Relaxed structures: Na2ZnSiTe4

In Na2ZnSiTe4, every Na atom was replaced by Li or Ag. Each began in the structure of Na2ZnSiTe4, and the atoms and the lattice relaxed within its symmetry.

Na2ZnSiTe4 (I-4), relaxed in PBEsol (GPAW):
{"group": "I-4", "cell": {"a": 7.205, "c": 9.759}, "sites": [["Na", "2a", 0, 0, 0], ["Na", "2d", 0, 0.5, 0.75], ["Si", "2c", 0, 0.5, 0.25], ["Te", "8g", 0.187, 0.265, 0.3815], ["Zn", "2b", 0, 0, 0.5]]}

Na2ZnSiTe4 (I-4), relaxed in optB88-vdW+U (VASP):
{"group": "I-4", "cell": {"a": 7.218, "c": 10.056}, "sites": [["Na", "2a", 0, 0, 0], ["Na", "2d", 0, 0.5, 0.75], ["Si", "2c", 0, 0.5, 0.25], ["Te", "8g", 0.1911, 0.2651, 0.3802], ["Zn", "2b", 0, 0, 0.5]]}

Na2ZnSiTe4 (I-4), relaxed in SCAN0 (VASP):
{"group": "I-4", "cell": {"a": 7.12, "c": 10.172}, "sites": [["Na", "2a", 0, 0, 0], ["Na", "2d", 0, 0.5, 0.75], ["Si", "2c", 0, 0.5, 0.25], ["Te", "8g", 0.1872, 0.2664, 0.3784], ["Zn", "2b", 0, 0, 0.5]]}

Na2ZnSiTe4 (I-4), relaxed in vdW-DF-C09 (SIESTA) (doubtful: it relaxed to a cell whose proportions differ from the given one's by over 8%):
{"group": "I-4", "cell": {"a": 7.38, "c": 9.027}, "sites": [["Na", "2a", 0, 0, 0], ["Na", "2d", 0, 0.5, 0.75], ["Si", "2c", 0, 0.5, 0.25], ["Te", "8g", 0.1902, 0.2679, 0.3876], ["Zn", "2b", 0, 0, 0.5]]}

Li2ZnSiTe4 (I-4), relaxed in r2SCAN (GPAW):
{"group": "I-4", "cell": {"a": 6.379, "c": 11.533}, "sites": [["Li", "2a", 0, 0, 0], ["Li", "2d", 0, 0.5, 0.75], ["Si", "2c", 0, 0.5, 0.25], ["Te", "8g", 0.2238, 0.2632, 0.3742], ["Zn", "2b", 0, 0, 0.5]]}

Li2ZnSiTe4 (I-4), relaxed in HSE06 (VASP):
{"group": "I-4", "cell": {"a": 6.351, "c": 11.622}, "sites": [["Li", "2a", 0, 0, 0], ["Li", "2d", 0, 0.5, 0.75], ["Si", "2c", 0, 0.5, 0.25], ["Te", "8g", 0.2262, 0.2652, 0.3732], ["Zn", "2b", 0, 0, 0.5]]}

Li2ZnSiTe4 (I-4), relaxed in SCAN0 (VASP):
{"group": "I-4", "cell": {"a": 6.328, "c": 11.527}, "sites": [["Li", "2a", 0, 0, 0], ["Li", "2d", 0, 0.5, 0.75], ["Si", "2c", 0, 0.5, 0.25], ["Te", "8g", 0.2247, 0.2646, 0.3737], ["Zn", "2b", 0, 0, 0.5]]}

Ag2ZnSiTe4 (I-4), relaxed in PBEsol (GPAW):
{"group": "I-4", "cell": {"a": 6.22, "c": 11.908}, "sites": [["Ag", "2a", 0, 0, 0], ["Ag", "2d", 0, 0.5, 0.75], ["Si", "2c", 0, 0.5, 0.25], ["Te", "8g", 0.2291, 0.2577, 0.3735], ["Zn", "2b", 0, 0, 0.5]]}

Ag2ZnSiTe4 (I-4), relaxed in optB88-vdW+U (VASP):
{"group": "I-4", "cell": {"a": 6.359, "c": 12.021}, "sites": [["Ag", "2a", 0, 0, 0], ["Ag", "2d", 0, 0.5, 0.75], ["Si", "2c", 0, 0.5, 0.25], ["Te", "8g", 0.2255, 0.2587, 0.3734], ["Zn", "2b", 0, 0, 0.5]]}

Ag2ZnSiTe4 (I-4), relaxed in SCAN0 (VASP):
{"group": "I-4", "cell": {"a": 6.286, "c": 11.875}, "sites": [["Ag", "2a", 0, 0, 0], ["Ag", "2d", 0, 0.5, 0.75], ["Si", "2c", 0, 0.5, 0.25], ["Te", "8g", 0.2227, 0.261, 0.3726], ["Zn", "2b", 0, 0, 0.5]]}

Ag2ZnSiTe4 (I-4), relaxed in vdW-DF-C09 (SIESTA):
{"group": "I-4", "cell": {"a": 6.294, "c": 11.792}, "sites": [["Ag", "2a", 0, 0, 0], ["Ag", "2d", 0, 0.5, 0.75], ["Si", "2c", 0, 0.5, 0.25], ["Te", "8g", 0.2286, 0.2569, 0.3739], ["Zn", "2b", 0, 0, 0.5]]}

Ag2ZnSiTe4 (I-4), held on the lattice of Na2ZnSiTe4, relaxed in PBEsol (GPAW):
{"group": "I-4", "cell": {"a": 7.205, "c": 9.76}, "sites": [["Ag", "2a", 0, 0, 0], ["Ag", "2d", 0, 0.5, 0.75], ["Si", "2c", 0, 0.5, 0.25], ["Te", "8g", 0.2152, 0.2669, 0.3779], ["Zn", "2b", 0, 0, 0.5]]}

Ag2ZnSiTe4 (I-4), held on the lattice of Na2ZnSiTe4, relaxed in r2SCAN (GPAW):
{"group": "I-4", "cell": {"a": 7.168, "c": 10.17}, "sites": [["Ag", "2a", 0, 0, 0], ["Ag", "2d", 0, 0.5, 0.75], ["Si", "2c", 0, 0.5, 0.25], ["Te", "8g", 0.2089, 0.2675, 0.377], ["Zn", "2b", 0, 0, 0.5]]}

Ag2ZnSiTe4 (I-4), held on the lattice of Na2ZnSiTe4, relaxed in HSE06 (VASP) (doubtful: it relaxed to a cell whose proportions differ from the given one's by over 8%):
{"group": "I-4", "cell": {"a": 7.113, "c": 10.508}, "sites": [["Ag", "2a", 0, 0, 0], ["Ag", "2d", 0, 0.5, 0.75], ["Si", "2c", 0, 0.5, 0.25], ["Te", "8g", 0.208, 0.2698, 0.3759], ["Zn", "2b", 0, 0, 0.5]]}

Ag2ZnSiTe4 (I-4), held on the lattice of Na2ZnSiTe4, relaxed in SCAN0 (VASP):
{"group": "I-4", "cell": {"a": 7.116, "c": 10.162}, "sites": [["Ag", "2a", 0, 0, 0], ["Ag", "2d", 0, 0.5, 0.75], ["Si", "2c", 0, 0.5, 0.25], ["Te", "8g", 0.2071, 0.2691, 0.377], ["Zn", "2b", 0, 0, 0.5]]}
